In4Sc2Ag5Pd (I4mm)

In4Sc2Ag5Pd was modelled from Mg2ScPd3 (P4/mmm) by replacing Mg by In, then replacing 83.3% of the Pd by Ag in an ordered pattern.

Method
The geometry is from r2SCAN (VASP, 450 eV cutoff) under symmetry constraints. Values from PBEsol (VASP) and the machine-learned potential MACE-MPA-0 follow a separate relaxation.

Computing times, on virtual CPUs of a shared Intel Xeon server
Method | k-points | One run
r2SCAN (VASP) | 7×7×7 | not given
r2SCAN (GPAW) | 7×7×7 | 36 min on 8 CPUs
PBEsol (VASP) | 7×7×7 | not given
OFR2 (VASP) | 7×7×7 | not given
MACE-MPA-0 | n/a | under 1 s on 1 CPU
One run is the wall time to compute the 12-atom cell from scratch, at fixed geometry with those k-points, plus any analysis of its bands, orbitals and charges, which differs between methods.

The density of states is a broadened average over interpolated bands, and can be 20% or more from the value at the Fermi level itself.

Structure
Tetragonal, I4mm (No. 107), with a = 5.091 Å, c = 18.322 Å
In 4b (0, 1/2, 0.1651), 4b (0, 1/2, 0.3349)
Sc 4b (0, 1/2, 0.4973)
Ag 2a (0, 0, 0.2485), 2a (0, 0, 0.7547), 2a (0, 0, 0.0803), 2a (0, 0, 0.5796), 2a (0, 0, 0.4176)
Pd 2a (0, 0, 0.9247)

Properties
Property | r2SCAN | PBEsol | MACE-MPA-0
Formation energy (eV/atom) | −0.240 | −0.243 | −0.232
Volume per atom (Å³) | 19.78 | 19.16 | 20.17
Density of states within 0.4 eV of E_F (states/eV per atom) | 0.32 | 0.35 | n/a

It has no band gap in r2SCAN.

Stability
At 0 K, MACE-MPA-0 finds a vibration that is very soft or unstable. Its r2SCAN energy of mixing from In2ScPd3 and In2ScAg3 in the P4/mmm structure is −12 meV/atom.